Orthorhombic Ru3O8 from first principles

This crystal was modelled from Ir3O8 (Cmmm; itself made from W3O8 by substitution) by replacing Ir by Ru.

How was it computed?
PBE: plane-wave DFT (GPAW), gave the structure
MACE-MPA-0: machine-learned potential, relaxed for itself

Computing times, on virtual CPUs of a shared server
Method | k-points | One run
PBE (GPAW) | 6×6×9 | 3.2 min on 8 CPUs
r2SCAN (VASP) | 6×6×9 | not given
MACE-MPA-0 | n/a | under 1 s on 1 CPU
One run is the wall time to compute the 11-atom cell from scratch, at fixed geometry with those k-points, plus any analysis of its bands, orbitals and charges, which differs between methods.

A machine-learned potential finds that this structure, once disturbed, distorts and gains at least 14 meV per atom. The density of states is a broadened average over interpolated bands, and can be 20% or more from the value at the Fermi level itself.

Where are the atoms?
The crystal is orthorhombic (Cmmm). Its primitive cell in extended XYZ format, in Å:
11
Lattice="3.132 -5.307 0 3.132 5.307 0 0 0 3.688" pbc="T T T"
O 1.156 -1.59 0
O 5.108 1.59 0
O 1.156 1.59 0
O 5.108 -1.59 0
O 3.132 0 0
O 0 0 1.844
O 3.132 1.939 1.844
O 3.132 -1.939 1.844
Ru 3.132 -1.859 0
Ru 3.132 1.859 0
Ru 0 0 0

What is known of its stability?
At 0 K, MACE-MPA-0 finds a vibration that is very soft or unstable.

What does the calculation predict?
Method | Formation energy (eV/atom) | Volume per atom (Å³) | Bulk modulus (GPa) | Density of states within 0.4 eV of E_F (states/eV per atom)
PBE | −0.755 | 11.15 | n/a | 0.54
MACE-MPA-0 | −0.899 | 11.22 | 230 | n/a

It has no band gap in PBE, and the states at the Fermi level are mainly Ru d and O p. Local-orbital LDA in the program SIESTA disagrees on the formation energy, giving −1.209 eV/atom.